Computed properties of Ga3AlP3Sb (Pmm2)

Ga3AlP3Sb was built from Ga3AlAs3Sb (Pmm2; itself made from GaAs by substitution) by replacing As by P.

Method
Structure relaxed by LDA in our DFT code. Also run on that structure: G0W0@PBEsol (VASP) and r2SCAN+D3(BJ) (VASP). Relaxed separately: the machine-learned potential PET-OMAD-S.

Computing times, on virtual CPUs of a shared Intel Xeon (Granite Rapids) server
Method | k-points | One run
LDA (our DFT code) | 6×6×2 | 93 s on 1 CPU
r2SCAN+D3(BJ) (VASP) | 6×6×2 | not given
HSE06+D3(BJ)-ATM (our DFT code) | 3×3×1 | 46 s on 1 CPU
G0W0@PBEsol (VASP) | 3×3×1 | not given
PET-OMAD-S | n/a | under 1 s on 1 CPU
One run is the wall time to compute the 8-atom cell from scratch, at fixed geometry with those k-points, plus any analysis of its bands, orbitals and charges, which differs between methods.

The G0W0@PBEsol gap is rough, as its k-mesh is coarse. The formation energy's elemental references include orthorhombic P. A review of the runs doubts the band gap from HSE06+D3(BJ)-ATM (our DFT code) and G0W0@PBEsol (VASP), as the k-points may have missed a band edge, or a crossing of bands.

Structure
The crystal is orthorhombic (Pmm2). Its primitive cell in POSCAR format:
Ga3AlP3Sb
1.0
3.9374 0 0
0 3.9342 0
0 0 11.1376
Al Ga P Sb
1 3 3 1
Direct
0 0 0.0215
0.5 0.5 0.7278
0 0 0.4931
0.5 0.5 0.2584
0.5 0 0.6105
0 0.5 0.3757
0.5 0 0.1399
0 0.5 0.873

Al has 2 P at 2.37 and 2 Sb at 2.57 Å.

Stability
At 0 K, LDA finds no imaginary vibration at the zone centre.

Properties
Property | Method and value
Band gap (eV) | LDA gives 0.67, G0W0@PBEsol gives 1.35, r2SCAN+D3(BJ) gives 1.08
Formation energy (eV/atom) | LDA gives −0.314, PET-OMAD-S gives −0.311
Volume per atom (Å³) | LDA gives 21.57, PET-OMAD-S gives 22.09
Bulk modulus (GPa) | LDA gives 79, PET-OMAD-S gives 70
Harmonic-mean hole mass (m_e) | LDA gives 0.20
Shear modulus (GPa) | LDA gives 46, PET-OMAD-S gives 37

In LDA the gap is nearly direct; the valence edge is mainly Sb p and P p; the conduction edge is mainly Ga s and P s.